Relaxed structures: Ti2CN

In Ti2CN, one N atom in 8 was replaced by O, P or As. All runs used one cell of 32 atoms, in which the atoms and the lattice relaxed.

Ti2CN (I41/amd), relaxed in r2SCAN (VASP):
{"group": "I4_1/amd", "origin": 2, "cell": {"a": 4.275, "c": 8.604}, "sites": [["C", "4b", 0, 0.25, 0.375], ["N", "4a", 0, 0.25, 0.875], ["Ti", "8e", 0, 0.25, 0.128]]}

O substituting for N in Ti2CN (I41/amd), 1 in 8, relaxed in r2SCAN (VASP):
{"group": "I-42m", "cell": {"a": 6.051, "c": 17.219}, "sites": [["C", "4c", 0, 0.5, 0], ["C", "4e", 0, 0, 0.2499], ["C", "8i", 0.2493, 0.2493, 0.8753], ["N", "2b", 0, 0, 0.5], ["N", "4d", 0, 0.5, 0.25], ["N", "8i", 0.2487, 0.2487, 0.1248], ["O", "2a", 0, 0, 0], ["Ti", "4e", 0, 0, 0.1299], ["Ti", "4e", 0, 0, 0.3724], ["Ti", "8h", 0, 0.5, 0.123], ["Ti", "8i", 0.2436, 0.2436, 0.4983], ["Ti", "8i", 0.2495, 0.2495, 0.2514]]}

O substituting for N in Ti2CN (I41/amd), 1 in 8, relaxed in PBE (VASP):
{"group": "I-42m", "cell": {"a": 6.061, "c": 17.244}, "sites": [["C", "4c", 0, 0.5, 0], ["C", "4e", 0, 0, 0.25], ["C", "8i", 0.2493, 0.2493, 0.8753], ["N", "2b", 0, 0, 0.5], ["N", "4d", 0, 0.5, 0.25], ["N", "8i", 0.2487, 0.2487, 0.1248], ["O", "2a", 0, 0, 0], ["Ti", "4e", 0, 0, 0.1299], ["Ti", "4e", 0, 0, 0.3725], ["Ti", "8h", 0, 0.5, 0.1232], ["Ti", "8i", 0.2435, 0.2435, 0.4985], ["Ti", "8i", 0.2496, 0.2496, 0.2512]]}

P substituting for N in Ti2CN (I41/amd), 1 in 8, relaxed in r2SCAN (VASP):
{"group": "I-42m", "cell": {"a": 6.12, "c": 17.426}, "sites": [["C", "4c", 0, 0.5, 0], ["C", "4e", 0, 0, 0.2517], ["C", "8i", 0.2488, 0.2488, 0.3739], ["N", "2b", 0, 0, 0.5], ["N", "4d", 0, 0.5, 0.25], ["N", "8i", 0.2488, 0.2488, 0.6269], ["P", "2a", 0, 0, 0], ["Ti", "4e", 0, 0, 0.1342], ["Ti", "4e", 0, 0, 0.371], ["Ti", "8h", 0, 0.5, 0.1246], ["Ti", "8i", 0.2363, 0.2363, 0.4975], ["Ti", "8i", 0.2496, 0.2496, 0.2514]]}

P substituting for N in Ti2CN (I41/amd), 1 in 8, relaxed in PBE (VASP):
{"group": "I-42m", "cell": {"a": 6.13, "c": 17.443}, "sites": [["C", "4c", 0, 0.5, 0], ["C", "4e", 0, 0, 0.2519], ["C", "8i", 0.2489, 0.2489, 0.374], ["N", "2b", 0, 0, 0.5], ["N", "4d", 0, 0.5, 0.25], ["N", "8i", 0.2491, 0.2491, 0.6267], ["P", "2a", 0, 0, 0], ["Ti", "4e", 0, 0, 0.1342], ["Ti", "4e", 0, 0, 0.3713], ["Ti", "8h", 0, 0.5, 0.1248], ["Ti", "8i", 0.236, 0.236, 0.4977], ["Ti", "8i", 0.2497, 0.2497, 0.2512]]}

As substituting for N in Ti2CN (I41/amd), 1 in 8, relaxed in r2SCAN (VASP):
{"group": "I-42m", "cell": {"a": 6.142, "c": 17.485}, "sites": [["As", "2a", 0, 0, 0], ["C", "4c", 0, 0.5, 0], ["C", "4e", 0, 0, 0.2523], ["C", "8i", 0.2487, 0.2487, 0.3737], ["N", "2b", 0, 0, 0.5], ["N", "4d", 0, 0.5, 0.25], ["N", "8i", 0.2491, 0.2491, 0.6273], ["Ti", "4e", 0, 0, 0.1364], ["Ti", "4e", 0, 0, 0.3705], ["Ti", "8h", 0, 0.5, 0.1248], ["Ti", "8i", 0.2325, 0.2325, 0.497], ["Ti", "8i", 0.2493, 0.2493, 0.2513]]}

As substituting for N in Ti2CN (I41/amd), 1 in 8, relaxed in PBE (VASP):
{"group": "I-42m", "cell": {"a": 6.152, "c": 17.502}, "sites": [["As", "2a", 0, 0, 0], ["C", "4c", 0, 0.5, 0], ["C", "4e", 0, 0, 0.2525], ["C", "8i", 0.2488, 0.2488, 0.3738], ["N", "2b", 0, 0, 0.5], ["N", "4d", 0, 0.5, 0.25], ["N", "8i", 0.2493, 0.2493, 0.6271], ["Ti", "4e", 0, 0, 0.1366], ["Ti", "4e", 0, 0, 0.3708], ["Ti", "8h", 0, 0.5, 0.125], ["Ti", "8i", 0.232, 0.232, 0.4973], ["Ti", "8i", 0.2495, 0.2495, 0.2511]]}
